Relaxed structures: La4Ni3O8

In La4Ni3O8, one Ni atom in 6 (site 2 of 2) was replaced by As or Se. All runs used one cell of 30 atoms, in which the atoms and the lattice relaxed.

As substituting for Ni (site 2 of 2) in La4Ni3O8 (I4/mmm), 1 in 6, spin-polarized, relaxed in r2SCAN:
30
Lattice="3.9937 3.9937 0 3.9937 -3.9937 0 -1.9969 -1.9969 -13.0702" pbc="T T T"
Ni 1.997 -1.997 -13.068
Ni 1.997 1.997 -13.011
La 0 0 -11.413
La 3.994 0 -11.412
Ni 1.997 -1.997 -9.884
O 1.997 -3.919 -9.794
O 0.075 -1.997 -9.794
O 3.919 -1.997 -9.794
O 1.997 -0.075 -9.794
As 1.997 1.997 -9.773
La 0 0 -7.782
La 3.994 0 -7.78
O 1.998 -3.99 -6.521
O 0.004 -1.996 -6.521
O 3.99 -1.998 -6.521
O 1.996 -0.004 -6.521
La 1.997 -1.997 -5.237
La 1.997 1.997 -5.248
O 3.994 -1.996 -3.287
O 1.998 0 -3.287
O 5.99 0 -3.287
O 3.994 1.996 -3.287
Ni 0 0 -3.214
Ni 3.994 0 -3.234
La 1.997 1.997 -1.751
La 1.997 -1.997 -1.748
O 3.994 -1.992 -0.005
O 2.002 0 -0.005
O 5.986 0 -0.005
O 3.994 1.992 -0.005

As substituting for Ni (site 2 of 2) in La4Ni3O8 (I4/mmm), 1 in 6, spin-polarized, relaxed in PBEsol (doubtful):
30
Lattice="3.9391 3.9391 0 3.9391 -3.9391 0 -1.9696 -1.9696 -13.0046" pbc="T T T"
Ni 1.97 1.97 -12.843
La 0 0 -11.387
La 3.939 0 -11.386
Ni 1.97 -1.97 -9.842
As 1.97 1.97 -9.773
O 1.97 -3.843 -9.735
O 0.096 -1.97 -9.735
O 3.843 -1.97 -9.735
O 1.97 -0.096 -9.735
La 0 0 -7.744
La 3.939 0 -7.744
O 1.97 -3.936 -6.493
O 0.003 -1.969 -6.493
O 3.936 -1.97 -6.493
O 1.969 -0.003 -6.493
La 1.97 -1.97 -5.202
La 1.97 1.97 -5.21
O 3.939 -1.971 -3.285
O 1.968 0 -3.285
O 5.91 0 -3.285
O 3.939 1.971 -3.285
Ni 0 0 -3.192
Ni 3.939 0 -3.194
La 1.97 -1.97 -1.741
La 1.97 1.97 -1.743
O 3.939 -1.945 0
O 1.994 0 0
Ni 3.939 0 -0.006
O 5.884 0 0
O 3.939 1.945 0

Se substituting for Ni (site 2 of 2) in La4Ni3O8 (I4/mmm), 1 in 6, spin-polarized, relaxed in r2SCAN:
30
Lattice="3.9919 3.9919 0 3.9919 -3.9919 0 -1.9959 -1.9959 -13.1046" pbc="T T T"
O 1.996 -3.993 -13.092
O -0.001 -1.996 -13.092
O 3.993 -1.996 -13.092
O 1.996 0.001 -13.092
La 0 0 -11.467
La 3.992 0 -11.467
O 1.996 -3.938 -9.81
O 0.054 -1.996 -9.81
Ni 1.996 -1.996 -9.848
O 3.938 -1.996 -9.81
O 1.996 -0.054 -9.81
Se 1.996 1.996 -9.759
La 0 0 -7.783
La 3.992 0 -7.783
O 3.99 -1.996 -6.539
O 1.996 -0.002 -6.539
O 5.988 0.002 -6.539
O 3.994 1.996 -6.539
La 1.996 -1.996 -5.241
La 1.996 1.996 -5.245
O 3.992 -1.995 -3.303
Ni 0 0 -3.253
O 1.997 0 -3.303
Ni 3.992 0 -3.253
O 5.986 0 -3.303
O 3.992 1.995 -3.303
La 1.996 -1.996 -1.767
La 1.996 1.996 -1.768
Ni 0 0 -0.055
Ni 3.992 0 -0.011

Se substituting for Ni (site 2 of 2) in La4Ni3O8 (I4/mmm), 1 in 6, spin-polarized, relaxed in PBEsol (doubtful):
30
Lattice="3.9434 3.9434 0 3.9434 -3.9434 0 -1.9717 -1.9717 -13.0023" pbc="T T T"
O 1.972 -3.943 -12.992
O 0 -1.972 -12.992
O 3.943 -1.972 -12.992
O 1.972 0 -12.992
La 0 0 -11.368
La 3.943 0 -11.367
Ni 1.972 -1.972 -9.892
O 1.972 -3.866 -9.717
O 0.078 -1.972 -9.717
O 3.866 -1.972 -9.717
O 1.972 -0.078 -9.717
Se 1.972 1.972 -9.721
La 0 0 -7.732
La 3.943 0 -7.733
O 3.942 -1.972 -6.488
O 1.972 -0.002 -6.488
O 5.915 0.002 -6.488
O 3.945 1.972 -6.488
La 1.972 -1.972 -5.195
La 1.972 1.972 -5.199
O 3.944 -1.97 -3.284
O 1.974 0 -3.284
O 5.913 0 -3.284
O 3.943 1.97 -3.284
Ni 0 0 -3.187
Ni 3.943 0 -3.19
La 1.972 -1.972 -1.744
La 1.972 1.972 -1.745
Ni 0 0 -0.037
Ni 3.943 0 0.001
